Relaxed structures: WMoTe4

In a sheet of WMoTe4, every Mo atom was replaced by Hf, Re or Pt. Each began in the structure of WMoTe4, and the atoms and the in-plane lattice relaxed within its symmetry.

A sheet of WMoTe4, relaxed in PBE (VASP):
6
Lattice="6.1596 0 0 0 3.5561 0 0 0 16.6401" pbc="T T F"
Te 4.104 0 6.509
Te 1.031 1.778 6.508
Mo 2.051 0 8.32
W 5.138 1.778 8.32
Te 4.104 0 10.132
Te 1.031 1.778 10.133

A sheet of WReTe4, unstable to distortion according to a learned potential, relaxed in PBE (VASP):
6
Lattice="6.2996 0 0 0 3.4115 0 0 0 16.6216" pbc="T T F"
Te 4.213 0 6.283
Te 1.007 1.706 6.719
Re 2.483 0 8.311
W 4.934 1.706 8.311
Te 1.007 1.706 9.903
Te 4.213 0 10.339

A sheet of WPtTe4, unstable to distortion according to a learned potential, relaxed in PBE (VASP):
6
Lattice="6.3061 0 0 0 3.6264 0 0 0 16.6183" pbc="T T F"
Te 4.323 0 6.361
Te 0.926 1.813 6.73
Pt 2.427 0 8.309
W 4.951 1.813 8.309
Te 0.926 1.813 9.889
Te 4.323 0 10.257

A sheet of WHfTe4, held on the lattice of WMoTe4, relaxed in PBE (VASP):
6
Lattice="6.1608 0 0 0 3.5558 0 0 0 16.6401" pbc="T T F"
Te 1.001 1.778 6.299
Te 4.175 0 6.514
Hf 1.896 0 8.32
W 5.215 1.778 8.32
Te 4.175 0 10.127
Te 1.001 1.778 10.342
